Crystal record: AgAuAs2O4 (Pm)

This crystal was derived from AuPS2 (Pm) by replacing S by O, then making a 2 + 2 superlattice of Au and Ag (100) planes (on the ordered crystal's own axes), then replacing P by As.

Method
Structure relaxed by r2SCAN+D3(BJ) in the program VASP. Also run on that structure: the hybrid HSE06+D3(BJ) (VASP). Relaxed separately: rev-vdW-DF2 (VASP).

Computing times, on virtual CPUs of a shared Intel Xeon server
Method | k-points | One run
r2SCAN+D3(BJ) (VASP) | 9×5×2 | not given
r2SCAN+D3(BJ) (GPAW) | 9×5×2 | 12 min on 8 CPUs
rev-vdW-DF2 (VASP) | 9×5×2 | not given
OFR2 (VASP) | 9×5×2 | not given
HSE06+D3(BJ) (VASP) | 6×3×1 | not given
One run is the wall time to compute the 16-atom cell from scratch, at fixed geometry with those k-points, plus any analysis of its bands, orbitals and charges, which differs between methods. Semilocal runs correct the energies, forces and stresses of HSE06+D3(BJ) (VASP) for a coarse k-mesh, and a single run's time leaves them out.

The HSE06+D3(BJ) k-mesh is coarse, which can put its gap about 0.1 eV off.

Structure
The crystal is monoclinic, Pm (No. 6), with a = 5.482 Å, b = 2.922 Å, c = 15.209 Å, β = 96.4°. Its sites are As 1a (0.711, 0, 0.0403), 1a (0.835, 0, 0.7761), 1a (0.042, 0, 0.5226), 1a (0.359, 0, 0.2829); O 1a (0.121, 0, 0.2036), 1a (0.463, 0, 0.9636), 1a (0.588, 0, 0.6979), 1a (0.813, 0, 0.4387), 1b (0.652, 1/2, 0.1074), 1b (0.773, 1/2, 0.8409), 1b (0.945, 1/2, 0.5840), 1b (0.278, 1/2, 0.3506); Ag 1a (0.803, 0, 0.2751), 1a (0.482, 0, 0.5059); Au 1a (0.114, 0, 0.0027), 1a (0.242, 0, 0.7422).

Properties
Property | r2SCAN+D3(BJ) | HSE06+D3(BJ) | rev-vdW-DF2
Band gap (eV) | 0.40 | 1.05 | 0.10
Formation energy (eV/atom) | −0.737 | n/a | −0.707
Volume per atom (Å³) | 15.13 | n/a | 15.48
Harmonic-mean hole mass (m_e) | 0.38 | n/a | n/a

In r2SCAN+D3(BJ) the gap is indirect; the valence edge is mainly Au d. The machine-learned potential MACE-MPA-0+D3(BJ) has no result, as it relaxes the crystal to another structure.